Crystal record: Ce4IrSeS2 (P2/m)

This crystal was modelled from La4IrSeS2 (P2/m) by replacing La by Ce.

PBEsol: plane-wave DFT (VASP), gave the structure
PBEsol+SOC: plane-wave DFT (VASP), at the PBEsol geometry
MACE-MPA-0: machine-learned potential, relaxed for itself
v2-sregTM: meta-GGA DFT (VASP), at the PBEsol geometry

Computing times, on virtual CPUs of a shared Intel Xeon server
Method | k-points | One run
PBEsol (VASP) | 6×10×6 | 4.3 min on 16 CPUs
PBEsol+SOC (VASP) | 6×10×6 | 9.9 min on 16 CPUs
v2-sregTM (VASP) | 6×10×6 | 59 min on 8 CPUs
MACE-MPA-0 | n/a | under 1 s on 1 CPU
One run is the wall time to compute the 8-atom cell from scratch, at fixed geometry with those k-points, plus any analysis of its bands, orbitals and charges, which differs between methods.

The formation energy's elemental references include the S8 molecule. PBEsol: Without U the 4f levels lie too near the Fermi level. v2-sregTM is a simplified and regularised form of Tao and Mo's meta-GGA. The density of states is a broadened average over interpolated bands, and can be 20% or more from the value at the Fermi level itself. The spins were started parallel, and another order may lie lower.

The crystal is monoclinic (P2/m). Its primitive cell in extended XYZ format, in Å:
8
Lattice="-2.2823 0 -6.6207 0 3.9563 0 7.0614 0 -0.0184" pbc="T T T"
S -1.141 1.978 -3.31
S 2.39 0 -3.32
Se 3.531 1.978 -0.009
Ce 4.779 0 -1.724
Ce 0 0 -4.915
Ce 1.125 1.978 -1.643
Ce 3.654 1.978 -4.996
Ir 0 0 0

Property | Method and value
Formation energy (eV/atom) | PBEsol gives −1.566, MACE-MPA-0 gives −1.599
Spin moment per atom (μB) | PBEsol gives 0.26, PBEsol+SOC gives 0.21, v2-sregTM gives 0.43
Volume per atom (Å³) | PBEsol gives 23.14, MACE-MPA-0 gives 24.64
Bulk modulus (GPa) | MACE-MPA-0 gives 60
Density of states at E_F (states/eV per atom) | PBEsol gives 3.07, PBEsol+SOC gives 3.45, v2-sregTM gives 1.97

It has no band gap in PBEsol, and the states at the Fermi level are mainly Ce f. PBEsol in the program GPAW has no result, as it didn't converge within the allowed steps. The hybrid HSE06 in the program VASP has no result, as it failed a test of convergence.

At 0 K, MACE-MPA-0 finds no imaginary vibration in a supercell of 16 atoms.